Relaxed structures: Pt4GeSi3

In Pt4GeSi3, every Pt atom was replaced by Ni or Pd. Each began in the structure of Pt4GeSi3, and the atoms and the lattice relaxed within its symmetry.

Ni4GeSi3 (Pm), held on the lattice of Pt4GeSi3, relaxed in PBEsol:
{"group": "Pm", "cell": {"a": 5.628, "b": 3.623, "c": 5.972, "beta": 90.18}, "sites": [["Ge", "1a", 0.1934, 0, 0.5858], ["Ni", "1a", 0.502, 0, 0.2911], ["Ni", "1a", 0.9907, 0, 0.1946], ["Ni", "1b", 0.5169, 0.5, 0.7046], ["Ni", "1b", 0.9936, 0.5, 0.8138], ["Si", "1a", 0.6923, 0, 0.9186], ["Si", "1b", 0.3077, 0.5, 0.0799], ["Si", "1b", 0.8034, 0.5, 0.4115]]}
